Crystal record: Pt2Pd7 (P-31m)

The starting structure is a calculated one from the Alexandria database (agm005532467).

Our DFT code relaxed the cell in r2SCAN, with our DFT code's soft PAW datasets, plane waves to 500 eV, Gaussian smearing of 0.1 eV. That geometry also served for the hybrid HSE06 (our DFT code). A copy was also relaxed with PBEsol (our DFT code) and the machine-learned potential MACE-MPA-0.

Computing times, on virtual CPUs of a shared AMD EPYC server
Method | k-points | One run
r2SCAN (our DFT code) | 8×8×5 | 61 s on 1 CPU
r2SCAN (VASP) | 8×8×5 | not given
PBEsol (our DFT code) | 8×8×5 | 38 s on 1 CPU
TM (VASP) | 8×8×5 | not given
r2SCAN+D3(BJ) (our DFT code) | 8×8×5 | 37 s on 1 CPU
HSE06 (our DFT code) | 8×8×5 | 70 s on 8 CPUs
HISS (our DFT code) | 8×8×5 | 63 s on 8 CPUs
MACE-MPA-0 | n/a | under 1 s on 1 CPU
One run is the wall time to compute the 9-atom cell from scratch, at fixed geometry with those k-points, plus any analysis of its bands, orbitals and charges, which differs between methods.

HSE06 tends to make a metal's bands too wide and its moments too large, so a GGA is often nearer to measurement. The density of states is a broadened average over interpolated bands, and can be 20% or more from the value at the Fermi level itself.

Trigonal, P-31m (No. 162), with a = 4.788 Å, c = 6.788 Å
Pd 1a (0, 0, 0), 6k (0, 0.3335, 0.334)
Pt 2c (1/3, 2/3, 0)

Formation energy (eV/atom): r2SCAN gives −0.017, PBEsol gives −0.013, MACE-MPA-0 gives −0.017
Volume per atom (Å³): r2SCAN gives 14.97, PBEsol gives 14.63, MACE-MPA-0 gives 15.46
Bulk modulus (GPa): PBEsol gives 224, MACE-MPA-0 gives 170
Density of states at E_F (states/eV per atom): r2SCAN gives 1.99, HSE06 gives 1.36, PBEsol gives 2.06
Shear modulus (GPa): PBEsol gives 60, MACE-MPA-0 gives 53
Debye temperature from elasticity (K): PBEsol gives 281, MACE-MPA-0 gives 267
Highest phonon at Γ (cm⁻¹): PBEsol gives 207, MACE-MPA-0 gives 184

It has no band gap in r2SCAN, and the states at the Fermi level are mainly Pd d and Pt d. It has none in HSE06 or HISS either.

At 0 K, PBEsol finds no imaginary vibration at the zone centre.